Relaxed structures: MgCoO2

Biaxial strain was applied to MgCoO2 in the (100) plane. Positive strain is tensile. Indices refer to the conventional cell of the ordered crystal (Pmmm). On the cubic axes of the simpler crystal in which Mg and Co aren't told apart, (100) is of the type {110}. The atoms and the rest of the lattice relaxed, so that the only stress is the imposed one.

MgCoO2 (Pmmm), -2% biaxial strain in the (100) plane, spin-polarized, relaxed in LDA (GPAW):
{"group": "Pmmm", "cell": {"a": 2.9, "b": 2.91, "c": 4.073}, "sites": [["Co", "1a", 0, 0, 0], ["Mg", "1h", 0.5, 0.5, 0.5], ["O", "1c", 0, 0, 0.5], ["O", "1f", 0.5, 0.5, 0]]}

MgCoO2 (Pmmm), -1% biaxial strain in the (100) plane, spin-polarized, relaxed in LDA (GPAW):
{"group": "Pmmm", "cell": {"a": 2.875, "b": 2.94, "c": 4.114}, "sites": [["Co", "1a", 0, 0, 0], ["Mg", "1h", 0.5, 0.5, 0.5], ["O", "1c", 0, 0, 0.5], ["O", "1f", 0.5, 0.5, 0]]}

MgCoO2 (Pmmm), +1% biaxial strain in the (100) plane, spin-polarized, relaxed in LDA (GPAW):
{"group": "Pmmm", "cell": {"a": 2.831, "b": 2.999, "c": 4.197}, "sites": [["Co", "1a", 0, 0, 0], ["Mg", "1h", 0.5, 0.5, 0.5], ["O", "1c", 0, 0, 0.5], ["O", "1f", 0.5, 0.5, 0]]}

MgCoO2 (Pmmm), +2% biaxial strain in the (100) plane, spin-polarized, relaxed in LDA (GPAW):
{"group": "Pmmm", "cell": {"a": 2.811, "b": 3.029, "c": 4.239}, "sites": [["Co", "1a", 0, 0, 0], ["Mg", "1h", 0.5, 0.5, 0.5], ["O", "1c", 0, 0, 0.5], ["O", "1f", 0.5, 0.5, 0]]}

MgCoO2 (Pmmm), +2% biaxial strain in the (100) plane, other dimensions held, spin-polarized, relaxed in LDA (GPAW):
{"group": "Pmmm", "cell": {"a": 2.852, "b": 3.029, "c": 4.239}, "sites": [["Co", "1a", 0, 0, 0], ["Mg", "1h", 0.5, 0.5, 0.5], ["O", "1c", 0, 0, 0.5], ["O", "1f", 0.5, 0.5, 0]]}
